Relaxed structures: Hf2GeSiO8

In Hf2GeSiO8, every Hf atom was replaced by Zr or Sn. Each began in the structure of Hf2GeSiO8, and the atoms and the lattice relaxed within its symmetry.

Hf2GeSiO8 (I-4), relaxed in PBEsol (Quantum ESPRESSO):
{"group": "I-4", "cell": {"a": 4.789, "c": 10.443}, "sites": [["Ge", "2a", 0, 0, 0], ["Hf", "2b", 0, 0, 0.5], ["Hf", "2d", 0, 0.5, 0.75], ["O", "8g", 0.1659, 0.2474, 0.3292], ["O", "8g", 0.1683, 0.7232, 0.918], ["Si", "2c", 0, 0.5, 0.25]]}
